Relaxed structures: SrInSn4

In SrInSn4, every Sr atom was replaced by Ca, Ba or Eu. Each began in the structure of SrInSn4, and the atoms and the lattice relaxed within its symmetry.

SrInSn4 (Immm), relaxed in r2SCAN (VASP):
{"group": "Immm", "cell": {"a": 4.552, "b": 7.17, "c": 10.85}, "sites": [["In", "2d", 0, 0.5, 0], ["Sn", "8l", 0, 0.2061, 0.3336], ["Sr", "2a", 0, 0, 0]]}

SrInSn4 (Immm), relaxed in SCAN+rVV10 (VASP):
{"group": "Immm", "cell": {"a": 4.533, "b": 7.069, "c": 10.688}, "sites": [["In", "2d", 0, 0.5, 0], ["Sn", "8l", 0, 0.21, 0.3366], ["Sr", "2a", 0, 0, 0]]}

CaInSn4 (Immm), relaxed in PBEsol (VASP):
{"group": "Immm", "cell": {"a": 4.584, "b": 6.636, "c": 10.576}, "sites": [["Ca", "2a", 0, 0, 0], ["In", "2d", 0, 0.5, 0], ["Sn", "8l", 0, 0.2285, 0.34]]}

CaInSn4 (Immm), relaxed in SCAN+rVV10 (VASP):
{"group": "Immm", "cell": {"a": 4.522, "b": 6.706, "c": 10.689}, "sites": [["Ca", "2a", 0, 0, 0], ["In", "2d", 0, 0.5, 0], ["Sn", "8l", 0, 0.2247, 0.3407]]}

BaInSn4 (Immm), relaxed in PBEsol (VASP) (doubtful: two programs disagree under PBEsol):
{"group": "Immm", "cell": {"a": 4.585, "b": 7.28, "c": 10.589}, "sites": [["Ba", "2a", 0, 0, 0], ["In", "2d", 0, 0.5, 0], ["Sn", "8l", 0, 0.2029, 0.3347]]}

BaInSn4 (Immm), relaxed in SCAN+rVV10 (VASP):
{"group": "Immm", "cell": {"a": 4.538, "b": 7.374, "c": 10.757}, "sites": [["Ba", "2a", 0, 0, 0], ["In", "2d", 0, 0.5, 0], ["Sn", "8l", 0, 0.1996, 0.3331]]}

CaInSn4 (Immm), held on the lattice of SrInSn4, relaxed in r2SCAN (VASP):
{"group": "Immm", "cell": {"a": 4.553, "b": 7.17, "c": 10.849}, "sites": [["Ca", "2a", 0, 0, 0], ["In", "2d", 0, 0.5, 0], ["Sn", "8l", 0, 0.2097, 0.336]]}

CaInSn4 (Immm), held on the lattice of SrInSn4, relaxed in PBEsol (VASP):
{"group": "Immm", "cell": {"a": 4.576, "b": 7.019, "c": 10.557}, "sites": [["Ca", "2a", 0, 0, 0], ["In", "2d", 0, 0.5, 0], ["Sn", "8l", 0, 0.2161, 0.3388]]}

CaInSn4 (Immm), held on the lattice of SrInSn4, relaxed in SCAN+rVV10 (VASP):
{"group": "Immm", "cell": {"a": 4.533, "b": 7.07, "c": 10.688}, "sites": [["Ca", "2a", 0, 0, 0], ["In", "2d", 0, 0.5, 0], ["Sn", "8l", 0, 0.2136, 0.3392]]}
